Relaxed structures: LaRhIn2

Superlattices of LaRhIn2 and YRhIn2 were built with (001) interfaces. Each has n planes of La and then n of Y, and n was varied. Each stands free: its atoms and lattice relaxed, so the two kinds of layer share one in-plane lattice. The two pure crystals are given unstrained, in the same structure.

LaRhIn2 (Cmcm), relaxed in r2SCAN (VASP):
{"group": "Cmcm", "cell": {"a": 4.559, "b": 10.14, "c": 8.05}, "sites": [["In", "8f", 0, 0.3494, 0.5494], ["La", "4c", 0, 0.0605, 0.75], ["Rh", "4c", 0, 0.2025, 0.25]]}

LaYRh2In4 (Amm2), 1 + 1 superlattice, relaxed in PBEsol (GPAW):
{"group": "Amm2", "cell": {"a": 7.9, "b": 4.393, "c": 10.04}, "sites": [["In", "4c", 0.1946, 0, 0.355], ["In", "4c", 0.2949, 0, 0.6453], ["La", "2b", 0.5, 0, 0.935], ["Rh", "2a", 0, 0, 0.7859], ["Rh", "2b", 0.5, 0, 0.2101], ["Y", "2a", 0, 0, 0.0686]]}

LaYRh2In4 (C2/m), 2 + 2 superlattice, relaxed in PBEsol (GPAW):
{"group": "C2/m", "cell": {"a": 10.032, "b": 4.407, "c": 15.744, "beta": 90.02}, "sites": [["In", "4i", 0.1425, 0.5, 0.0243], ["In", "4i", 0.1437, 0.5, 0.2189], ["In", "4i", 0.1468, 0.5, 0.7312], ["In", "4i", 0.1484, 0.5, 0.5261], ["La", "4i", 0.0633, 0, 0.3713], ["Rh", "4i", 0.2101, 0, 0.6279], ["Rh", "4i", 0.2113, 0, 0.1216], ["Y", "4i", 0.0701, 0, 0.8799]]}
